Relaxed structures: GeSi7

In GeSi7, every Si atom was replaced by Sn or Pb. Each began in the structure of GeSi7, and the atoms and the lattice relaxed within its symmetry.

GeSn7 (P-43m), relaxed in PBE (Quantum ESPRESSO):
{"group": "P-43m", "cell": {"a": 6.554}, "sites": [["Ge", "1a", 0, 0, 0], ["Sn", "3c", 0, 0.5, 0.5], ["Sn", "4e", 0.2417, 0.2417, 0.2417]]}
